Relaxed structures: SnPtS3Te

One point defect at a time was put into SnPtS3Te: Sn vacancy; Te vacancy. The perfect cell has 24 atoms. Its lattice was held, and the atoms relaxed.

SnPtS3Te (P3m1), relaxed in rev-vdW-DF2 (VASP):
{"group": "P3m1", "cell": {"a": 3.667, "c": 11.747}, "sites": [["Pt", "1a", 0, 0, 0.1186], ["S", "1a", 0, 0, 0.7781], ["S", "1b", "1/3", "2/3", 0.0175], ["S", "1c", "2/3", "1/3", 0.2194], ["Sn", "1c", "2/3", "1/3", 0.6511], ["Te", "1b", "1/3", "2/3", 0.4654]]}

SnPtS3Te (P3m1), relaxed in vdW-DF (SIESTA) (doubtful: it relaxed to a cell whose proportions differ from the given one's by over 8%):
{"group": "P3m1", "cell": {"a": 3.722, "c": 12.942}, "sites": [["Pt", "1b", "1/3", "2/3", 0.8861], ["S", "1a", 0, 0, 0.9816], ["S", "1b", "1/3", "2/3", 0.2213], ["S", "1c", "2/3", "1/3", 0.7905], ["Sn", "1c", "2/3", "1/3", 0.3403], ["Te", "1a", 0, 0, 0.5301]]}

A neutral Sn vacancy in SnPtS3Te (P3m1), 24-atom cell, relaxed in rev-vdW-DF2 (VASP):
23
Lattice="7.3331 0 0 -3.6666 6.3507 0 0 0 11.7468" pbc="T T T"
S -0.011 0.061 0.178
S 3.654 0.071 0.161
S -1.843 3.225 0.16
S 1.837 3.21 0.183
Pt -0.007 4.291 1.335
Pt 1.828 1.111 1.373
Pt 5.486 1.112 1.36
Pt 3.658 4.287 1.354
S -0.024 2.191 2.537
S 3.666 2.18 2.549
S -1.833 5.331 2.513
S 1.822 5.343 2.54
Te 3.453 0.03 5.366
Te 0.451 0.139 5.443
Te -1.524 3.596 5.538
Te 1.441 2.932 5.699
Sn 1.892 5.411 7.58
Sn 3.29 1.844 7.822
Sn -1.644 4.801 8.195
S 5.52 1.279 8.703
S 1.555 0.69 9.092
S 3.523 4.052 9.128
S 0.398 4.115 9.217

A neutral Te vacancy in SnPtS3Te (P3m1), 24-atom cell, relaxed in rev-vdW-DF2 (VASP):
{"group": "P3m1", "cell": {"a": 7.333, "c": 11.747}, "sites": [["Pt", "1b", "1/3", "2/3", 0.1253], ["Pt", "3d", 0.3331, 0.1665, 0.121], ["S", "1a", 0, 0, 0.021], ["S", "1b", "1/3", "2/3", 0.7458], ["S", "1c", "2/3", "1/3", 0.219], ["S", "3d", 0.0038, 0.5019, 0.021], ["S", "3d", 0.1651, 0.3302, 0.2242], ["S", "3d", 0.325, 0.1625, 0.7851], ["Sn", "1c", "2/3", "1/3", 0.6806], ["Sn", "3d", 0.1569, 0.3139, 0.6372], ["Te", "3d", 0.5209, 0.0419, 0.4586]]}

A neutral Te vacancy in SnPtS3Te (P3m1), 24-atom cell, relaxed in r2SCAN+rVV10 (VASP):
{"group": "P3m1", "cell": {"a": 7.377, "c": 11.701}, "sites": [["Pt", "1b", "1/3", "2/3", 0.1246], ["Pt", "3d", 0.3331, 0.1666, 0.1208], ["S", "1a", 0, 0, 0.0223], ["S", "1b", "1/3", "2/3", 0.7438], ["S", "1c", "2/3", "1/3", 0.2176], ["S", "3d", 0.0032, 0.5016, 0.0224], ["S", "3d", 0.1652, 0.3303, 0.2219], ["S", "3d", 0.3279, 0.1639, 0.7804], ["Sn", "1c", "2/3", "1/3", 0.6766], ["Sn", "3d", 0.1581, 0.3163, 0.6364], ["Te", "3d", 0.5196, 0.0392, 0.4675]]}

A neutral Te vacancy in SnPtS3Te (P3m1), 24-atom cell, relaxed in vdW-DF (SIESTA) (doubtful: it relaxed to a cell whose proportions differ from the given one's by over 8%):
{"group": "P3m1", "cell": {"a": 7.444, "c": 12.942}, "sites": [["Pt", "1b", "1/3", "2/3", 0.1195], ["Pt", "3d", 0.3333, 0.1666, 0.118], ["S", "1a", 0, 0, 0.0229], ["S", "1b", "1/3", "2/3", 0.7482], ["S", "1c", "2/3", "1/3", 0.2125], ["S", "3d", 0.0017, 0.5008, 0.0226], ["S", "3d", 0.1659, 0.3318, 0.2143], ["S", "3d", 0.3243, 0.1622, 0.7819], ["Sn", "1c", "2/3", "1/3", 0.6844], ["Sn", "3d", 0.1582, 0.3164, 0.6445], ["Te", "3d", 0.5189, 0.0378, 0.4672]]}
